Relaxed structures: TiNbRu4Al2

In TiNbRu4Al2, one Al atom in 8 (site 2 of 2) was replaced by Si or Hg. All runs used one cell of 32 atoms, in which the atoms and the lattice relaxed.

TiNbRu4Al2 (P4/mmm), relaxed in LDA (VASP):
{"group": "P4/mmm", "cell": {"a": 4.269, "c": 6.039}, "sites": [["Al", "1a", 0, 0, 0], ["Al", "1d", 0.5, 0.5, 0.5], ["Nb", "1c", 0.5, 0.5, 0], ["Ru", "4i", 0, 0.5, 0.2528], ["Ti", "1b", 0, 0, 0.5]]}

Si substituting for Al (site 2 of 2) in TiNbRu4Al2 (P4/mmm), 1 in 8, relaxed in LDA (VASP):
{"group": "I4/mmm", "cell": {"a": 8.524, "c": 12.061}, "sites": [["Al", "2a", 0, 0, 0], ["Al", "4c", 0, 0.5, 0], ["Al", "8f", 0.25, 0.25, 0.25], ["Nb", "4d", 0, 0.5, 0.25], ["Nb", "4e", 0, 0, 0.2495], ["Ru", "16n", 0, 0.2475, 0.3777], ["Ru", "16n", 0, 0.2504, 0.1238], ["Si", "2b", 0, 0, 0.5], ["Ti", "8h", 0.2498, 0.2498, 0]]}

Hg substituting for Al (site 2 of 2) in TiNbRu4Al2 (P4/mmm), 1 in 8, relaxed in LDA (VASP):
{"group": "I4/mmm", "cell": {"a": 8.583, "c": 12.123}, "sites": [["Al", "2b", 0, 0, 0.5], ["Al", "4c", 0, 0.5, 0], ["Al", "8f", 0.25, 0.25, 0.25], ["Hg", "2a", 0, 0, 0], ["Nb", "4d", 0, 0.5, 0.25], ["Nb", "4e", 0, 0, 0.2493], ["Ru", "16n", 0, 0.2486, 0.3767], ["Ru", "16n", 0, 0.2576, 0.127], ["Ti", "8h", 0.2491, 0.2491, 0.5]]}
